Relaxed structures: V4ZnAlC2

In V4ZnAlC2, a fraction x of the V atoms was replaced by Ti. Every composition used one cell of 16 atoms with 8 of these sites, and the atoms and the lattice relaxed.

V4ZnAlC2 (Amm2), relaxed in r2SCAN:
{"group": "Amm2", "cell": {"a": 13.042, "b": 2.897, "c": 5.017}, "sites": [["Al", "2b", 0.5, 0, 0.3333], ["C", "4c", 0.248, 0, 0.6667], ["V", "4c", 0.1653, 0, 0.3334], ["V", "4c", 0.334, 0, 0], ["Zn", "2a", 0, 0, 0.9999]]}

V4ZnAlC2 (Amm2), relaxed in PBEsol:
{"group": "Amm2", "cell": {"a": 12.939, "b": 2.888, "c": 5.0}, "sites": [["Al", "2b", 0.5, 0, 0.6666], ["C", "4c", 0.2479, 0, 0.3333], ["V", "4c", 0.1652, 0, 0.6667], ["V", "4c", 0.3334, 0, 0], ["Zn", "2a", 0, 0, 0.0002]]}

TiV3ZnAlC2 (Cm), relaxed in PBEsol:
{"group": "Cm", "cell": {"a": 26.755, "b": 2.911, "c": 5.038, "beta": 100.78}, "sites": [["Al", "2a", 0.2507, 0, 0.5887], ["Al", "2a", 0.2521, 0.5, 0.0818], ["C", "2a", 0.1222, 0.5, 0.2936], ["C", "2a", 0.1232, 0, 0.7867], ["C", "2a", 0.375, 0, 0.0388], ["C", "2a", 0.3752, 0.5, 0.5434], ["Ti", "2a", 0.168, 0, 0.1699], ["Ti", "2a", 0.4204, 0.5, 0.2521], ["V", "2a", 0.0814, 0, 0.4164], ["V", "2a", 0.0828, 0.5, 0.9173], ["V", "2a", 0.1656, 0.5, 0.6643], ["V", "2a", 0.3328, 0.5, 0.8329], ["V", "2a", 0.3333, 0, 0.3321], ["V", "2a", 0.4156, 0, 0.7487], ["Zn", "2a", 0.0002, 0, 0.9831], ["Zn", "2a", 0.0014, 0.5, 0.5168]]}

Ti2V2ZnAlC2 (Imm2), relaxed in PBEsol:
{"group": "Imm2", "cell": {"a": 2.958, "b": 26.482, "c": 5.101}, "sites": [["Al", "2a", 0, 0, 0.6767], ["Al", "2b", 0, 0.5, 0.6556], ["C", "4d", 0, 0.1259, 0.3324], ["C", "4d", 0, 0.3741, 0.3323], ["Ti", "4d", 0, 0.3299, 0.6652], ["Ti", "4d", 0, 0.419, 0.9986], ["V", "4d", 0, 0.085, 0.0004], ["V", "4d", 0, 0.1655, 0.6647], ["Zn", "4d", 0, 0.252, 0.0069]]}

Ti3VZnAlC2 (Cm), relaxed in PBEsol:
{"group": "Cm", "cell": {"a": 27.217, "b": 2.995, "c": 5.194, "beta": 100.9}, "sites": [["Al", "2a", 0.2503, 0.5, 0.4222], ["Al", "2a", 0.2521, 0, 0.9126], ["C", "2a", 0.1227, 0.5, 0.9544], ["C", "2a", 0.1227, 0, 0.4599], ["C", "2a", 0.3741, 0, 0.7117], ["C", "2a", 0.3756, 0.5, 0.2028], ["Ti", "2a", 0.0798, 0.5, 0.2476], ["Ti", "2a", 0.1663, 0, 0.1676], ["Ti", "2a", 0.1665, 0.5, 0.6668], ["Ti", "2a", 0.3321, 0, 0.3305], ["Ti", "2a", 0.4169, 0.5, 0.5828], ["Ti", "2a", 0.4189, 0, 0.0828], ["V", "2a", 0.0848, 0, 0.7533], ["V", "2a", 0.3348, 0.5, 0.8358], ["Zn", "2a", 0.0004, 0, 0.9761], ["Zn", "2a", 0.0019, 0.5, 0.5263]]}

Ti4ZnAlC2 (Amm2), relaxed in r2SCAN:
{"group": "Amm2", "cell": {"a": 13.686, "b": 3.048, "c": 5.281}, "sites": [["Al", "2b", 0.5, 0, 0.3332], ["C", "4c", 0.2488, 0, 0.6667], ["Ti", "4c", 0.165, 0, 0.3334], ["Ti", "4c", 0.3333, 0, 0], ["Zn", "2a", 0, 0, 0]]}

Ti4ZnAlC2 (Amm2), relaxed in PBEsol:
{"group": "Amm2", "cell": {"a": 13.603, "b": 3.028, "c": 5.246}, "sites": [["Al", "2b", 0.5, 0, 0.3332], ["C", "4c", 0.2487, 0, 0.6667], ["Ti", "4c", 0.1649, 0, 0.3334], ["Ti", "4c", 0.333, 0, 0], ["Zn", "2a", 0, 0, 0.9999]]}
